Computed properties of HfTi5N6 (P-6m2)

This crystal was derived from HfZr5N6 (P3m1; itself made from ZrN by substitution) by replacing Zr by Ti.

We optimised the atoms and lattice with plane-wave PBE in GPAW, keeping the symmetry. For comparison we relaxed it with the machine-learned potential MACE-MPA-0.

Computing times, on virtual CPUs of a shared server
Method | k-points | One run
PBE (GPAW) | 11×11×2 | 14 min on 8 CPUs
rSCAN (Quantum ESPRESSO) | 11×11×2 | not given
MACE-MPA-0 | n/a | 1 s on 1 CPU
One run is the wall time to compute the 12-atom cell from scratch, at fixed geometry with those k-points, plus any analysis of its bands, orbitals and charges, which differs between methods.

The density of states is a broadened average over interpolated bands, and can be 20% or more from the value at the Fermi level itself.

The crystal is hexagonal (P-6m2). Its primitive cell in POSCAR format:
HfTi5N6
1.0
0 -2.5842 1.492
0 2.5842 1.492
-15.5585 0 0
N Ti Hf
6 5 1
Direct
0.6667 0.3333 0.9961
0.6667 0.3333 0.1601
0.6667 0.3333 0.3399
0.6667 0.3333 0.5039
0.6667 0.3333 0.6679
0.6667 0.3333 0.8321
0.3333 0.6667 0.0776
0 0 0.5862
0.3333 0.6667 0.4224
0 0 0.9138
0.3333 0.6667 0.75
0 0 0.25

Method | Formation energy (eV/atom) | Volume per atom (Å³) | Bulk modulus (GPa) | Density of states within 0.4 eV of E_F (states/eV per atom)
PBE | −1.572 | 10.00 | n/a | 0.37
MACE-MPA-0 | −1.720 | 9.84 | 265 | n/a

It has no band gap in PBE, and the states at the Fermi level are mainly Ti d.

At 0 K, MACE-MPA-0 finds no imaginary vibration in a supercell of 48 atoms.